Crystal record: LaYSbN2 (I4mm)

This crystal was derived from LaYSbO2 (I4mm) by replacing O by N.

Method
The geometry is from r2SCAN (our DFT code, 500 eV cutoff) under symmetry constraints. Values from PBEsol (our DFT code) follow a separate relaxation.

Computing times, on virtual CPUs of a shared AMD EPYC server
Method | k-points | One run
r2SCAN (our DFT code) | 10×10×10 | 78 s on 1 CPU
PBEsol (our DFT code) | 10×10×10 | 40 s on 1 CPU
SCAN (VASP) | 10×10×10 | not given
HSE06 (our DFT code) | 8×8×8 | 50 s on 6 CPUs
One run is the wall time to compute the 5-atom cell from scratch, at fixed geometry with those k-points, plus any analysis of its bands, orbitals and charges, which differs between methods.

The cell's proportions changed by 26% as it relaxed. A machine-learned potential finds that this structure, once disturbed, distorts and gains at least 168 meV per atom. The plasma energy is the unscreened one, from the bands' slopes on the Fermi surface, which was sampled on a fine grid of its own, and not on the k-mesh. It is not the plasmon's energy, which is shifted by transitions between bands. Among metals that have been measured, Drude fits to optical data mostly come within 10% of such values for simple and noble metals. They are up to about 40% lower for transition metals and their compounds, and lower still for strongly correlated ones. The mean over directions is a root mean square, and can be far from the value in any one direction: here the values in the basal plane and along c differ by a factor of up to 1.7. The product ρλ of resistivity and mean free path follows from the Fermi surface alone, which was sampled on a fine grid of its own, and not on the k-mesh. It assumes one mean free path λ for all electrons, and gives neither ρ nor λ by itself. The smaller it is, the less resistivity a thin film's or wire's surfaces add. As a guide to real films it is rough: among metals that have been measured, fits to resistivity against thickness match it for some, and are larger for most, at times tenfold. The mean over directions is a harmonic one, and can be far from the value in any one direction: here the values in the basal plane and along c differ by a factor of up to 2.9.

Structure
The crystal is tetragonal (I4mm). Its primitive cell in POSCAR format:
LaYSbN2
1.0
0 -4.2434 0
-4.2434 0 0
2.1217 -2.1217 -5.9601
N Y Sb La
2 1 1 1
Direct
0.901 0.599 0.198
0.401 0.099 0.198
0.3281 0.6719 0.3439
0.6853 0.3147 0.6294
0.9897 0.0103 0.0206

Properties
Method | Formation energy (eV/atom) | Volume per atom (Å³) | Drude plasma energy (mean over directions), in eV | Resistivity times mean free path, ρλ (mean over directions), in 10⁻¹⁶ Ω m²
r2SCAN | −0.910 | 21.46 | 3.45 | 17.6
PBEsol | −0.849 | 20.44 | 3.48 | 17.0

It has no band gap in r2SCAN, and the states at the Fermi level are mainly N p and Sb p. It has none in HSE06 either. VdW-DF2 in the program VASP disagrees on the volume per atom, giving 23.81 Å³.

Stability
At 0 K, PBEsol finds it unstable against strain.